Relaxed structures: Ce2Ir3PdSi4

Hydrostatic pressure was applied to Ce2Ir3PdSi4. The atoms and the lattice relaxed at each pressure.

Ce2Ir3PdSi4 (P-4m2), spin-polarized, relaxed in r2SCAN (VASP) (doubtful):
{"group": "P-4m2", "cell": {"a": 4.192, "c": 9.852}, "sites": [["Ce", "2g", 0, 0.5, 0.2592], ["Ir", "1a", 0, 0, 0], ["Ir", "2g", 0, 0.5, 0.6255], ["Pd", "1b", 0.5, 0.5, 0], ["Si", "1c", 0.5, 0.5, 0.5], ["Si", "1d", 0, 0, 0.5], ["Si", "2g", 0, 0.5, 0.8678]]}

Ce2Ir3PdSi4 (P-4m2), at 2.5 GPa, spin-polarized, relaxed in PBEsol (our DFT code):
{"group": "P-4m2", "cell": {"a": 4.114, "c": 9.814}, "sites": [["Ce", "2g", 0, 0.5, 0.2585], ["Ir", "1a", 0, 0, 0], ["Ir", "2g", 0, 0.5, 0.6262], ["Pd", "1b", 0.5, 0.5, 0], ["Si", "1c", 0.5, 0.5, 0.5], ["Si", "1d", 0, 0, 0.5], ["Si", "2g", 0, 0.5, 0.8666]]}

Ce2Ir3PdSi4 (P-4m2), at 2.5 GPa, spin-polarized, relaxed in r2SCAN (VASP) (doubtful):
{"group": "P-4m2", "cell": {"a": 4.169, "c": 9.817}, "sites": [["Ce", "2g", 0, 0.5, 0.259], ["Ir", "1a", 0, 0, 0], ["Ir", "2g", 0, 0.5, 0.626], ["Pd", "1b", 0.5, 0.5, 0], ["Si", "1c", 0.5, 0.5, 0.5], ["Si", "1d", 0, 0, 0.5], ["Si", "2g", 0, 0.5, 0.8676]]}

Ce2Ir3PdSi4 (P-4m2), at 5 GPa, spin-polarized, relaxed in PBEsol (our DFT code):
{"group": "P-4m2", "cell": {"a": 4.091, "c": 9.796}, "sites": [["Ce", "2g", 0, 0.5, 0.2582], ["Ir", "1a", 0, 0, 0], ["Ir", "2g", 0, 0.5, 0.6265], ["Pd", "1b", 0.5, 0.5, 0], ["Si", "1c", 0.5, 0.5, 0.5], ["Si", "1d", 0, 0, 0.5], ["Si", "2g", 0, 0.5, 0.8662]]}

Ce2Ir3PdSi4 (P-4m2), at 5 GPa, spin-polarized, relaxed in r2SCAN (VASP) (doubtful):
{"group": "P-4m2", "cell": {"a": 4.146, "c": 9.785}, "sites": [["Ce", "2g", 0, 0.5, 0.2589], ["Ir", "1a", 0, 0, 0], ["Ir", "2g", 0, 0.5, 0.6264], ["Pd", "1b", 0.5, 0.5, 0], ["Si", "1c", 0.5, 0.5, 0.5], ["Si", "1d", 0, 0, 0.5], ["Si", "2g", 0, 0.5, 0.8675]]}

Ce2Ir3PdSi4 (P-4m2), at 7.5 GPa, spin-polarized, relaxed in PBEsol (our DFT code):
{"group": "P-4m2", "cell": {"a": 4.068, "c": 9.783}, "sites": [["Ce", "2g", 0, 0.5, 0.2578], ["Ir", "1a", 0, 0, 0], ["Ir", "2g", 0, 0.5, 0.6268], ["Pd", "1b", 0.5, 0.5, 0], ["Si", "1c", 0.5, 0.5, 0.5], ["Si", "1d", 0, 0, 0.5], ["Si", "2g", 0, 0.5, 0.8657]]}

Ce2Ir3PdSi4 (P-4m2), at 7.5 GPa, spin-polarized, relaxed in r2SCAN (VASP) (doubtful):
{"group": "P-4m2", "cell": {"a": 4.125, "c": 9.754}, "sites": [["Ce", "2g", 0, 0.5, 0.2587], ["Ir", "1a", 0, 0, 0], ["Ir", "2g", 0, 0.5, 0.6267], ["Pd", "1b", 0.5, 0.5, 0], ["Si", "1c", 0.5, 0.5, 0.5], ["Si", "1d", 0, 0, 0.5], ["Si", "2g", 0, 0.5, 0.8673]]}

Ce2Ir3PdSi4 (P-4m2), at 10 GPa, spin-polarized, relaxed in PBEsol (our DFT code):
{"group": "P-4m2", "cell": {"a": 4.046, "c": 9.772}, "sites": [["Ce", "2g", 0, 0.5, 0.2574], ["Ir", "1a", 0, 0, 0], ["Ir", "2g", 0, 0.5, 0.6271], ["Pd", "1b", 0.5, 0.5, 0], ["Si", "1c", 0.5, 0.5, 0.5], ["Si", "1d", 0, 0, 0.5], ["Si", "2g", 0, 0.5, 0.8653]]}

Ce2Ir3PdSi4 (P-4m2), at 10 GPa, spin-polarized, relaxed in r2SCAN (VASP) (doubtful):
{"group": "P-4m2", "cell": {"a": 4.104, "c": 9.73}, "sites": [["Ce", "2g", 0, 0.5, 0.2586], ["Ir", "1a", 0, 0, 0], ["Ir", "2g", 0, 0.5, 0.6271], ["Pd", "1b", 0.5, 0.5, 0], ["Si", "1c", 0.5, 0.5, 0.5], ["Si", "1d", 0, 0, 0.5], ["Si", "2g", 0, 0.5, 0.8671]]}
